Relaxed structures: Y10In3Te3

One point defect at a time was put into Y10In3Te3: In-on-Y antisite (next to 2 In, 3 Te and 10 Y); Te vacancy. The perfect cell has 32 atoms. Its lattice was held, and the atoms relaxed.

A neutral In-on-Y antisite (next to 2 In, 3 Te and 10 Y) in Y10In3Te3 (P-62m), 32-atom cell, relaxed in r2SCAN:
{"group": "Amm2", "cell": {"a": 12.92, "b": 15.575, "c": 8.992}, "sites": [["In", "2b", 0.5, 0, 0.7973], ["In", "4c", 0.2338, 0, 0.6042], ["In", "8f", 0.2543, 0.1956, 0.1953], ["Te", "2a", 0, 0, 0.3918], ["Te", "2b", 0.5, 0, 0.3631], ["Te", "4d", 0, 0.1932, 0.8046], ["Te", "4e", 0.5, 0.2101, 0.8075], ["Y", "2a", 0, 0, 0.7569], ["Y", "4c", 0.2457, 0, 0.2408], ["Y", "4d", 0, 0.1212, 0.1222], ["Y", "4e", 0.5, 0.1229, 0.1095], ["Y", "8f", 0.127, 0.1723, 0.4985], ["Y", "8f", 0.2528, 0.1204, 0.8785], ["Y", "8f", 0.3744, 0.1541, 0.506]]}

A neutral In-on-Y antisite (next to 2 In, 3 Te and 10 Y) in Y10In3Te3 (P-62m), 32-atom cell, relaxed in PBEsol:
{"group": "Amm2", "cell": {"a": 12.658, "b": 15.401, "c": 8.892}, "sites": [["In", "2a", 0, 0, 0.7944], ["In", "4c", 0.2661, 0, 0.603], ["In", "8f", 0.2454, 0.1963, 0.1962], ["Te", "2a", 0, 0, 0.3643], ["Te", "2b", 0.5, 0, 0.3934], ["Te", "4d", 0, 0.2102, 0.8063], ["Te", "4e", 0.5, 0.1936, 0.8042], ["Y", "2b", 0.5, 0, 0.7586], ["Y", "4c", 0.2534, 0, 0.2401], ["Y", "4d", 0, 0.1228, 0.1093], ["Y", "4e", 0.5, 0.1211, 0.1222], ["Y", "8f", 0.1249, 0.1545, 0.5061], ["Y", "8f", 0.2472, 0.12, 0.8788], ["Y", "8f", 0.3736, 0.1724, 0.4986]]}

A neutral Te vacancy in Y10In3Te3 (P-62m), 32-atom cell, relaxed in r2SCAN:
{"group": "Amm2", "cell": {"a": 12.92, "b": 15.575, "c": 8.992}, "sites": [["In", "4c", 0.2542, 0, 0.6055], ["In", "8f", 0.2494, 0.1963, 0.195], ["Te", "2a", 0, 0, 0.3886], ["Te", "4d", 0, 0.1939, 0.8057], ["Te", "4e", 0.5, 0.1933, 0.8076], ["Y", "2a", 0, 0, 0.7553], ["Y", "2b", 0.5, 0, 0.7582], ["Y", "4c", 0.2446, 0, 0.2414], ["Y", "4d", 0, 0.1226, 0.122], ["Y", "4e", 0.5, 0.1198, 0.1304], ["Y", "8f", 0.1264, 0.1669, 0.4997], ["Y", "8f", 0.2505, 0.1191, 0.8802], ["Y", "8f", 0.3738, 0.1671, 0.496]]}

A neutral Te vacancy in Y10In3Te3 (P-62m), 32-atom cell, relaxed in PBEsol:
{"group": "Amm2", "cell": {"a": 12.658, "b": 15.401, "c": 8.892}, "sites": [["In", "4c", 0.2475, 0, 0.6053], ["In", "8f", 0.2498, 0.1972, 0.1953], ["Te", "2b", 0.5, 0, 0.3899], ["Te", "4d", 0, 0.1944, 0.8072], ["Te", "4e", 0.5, 0.1946, 0.8051], ["Y", "2a", 0, 0, 0.7624], ["Y", "2b", 0.5, 0, 0.7559], ["Y", "4c", 0.2556, 0, 0.2402], ["Y", "4d", 0, 0.1197, 0.1293], ["Y", "4e", 0.5, 0.1223, 0.1218], ["Y", "8f", 0.1253, 0.1653, 0.4958], ["Y", "8f", 0.2492, 0.119, 0.8805], ["Y", "8f", 0.374, 0.1669, 0.4997]]}
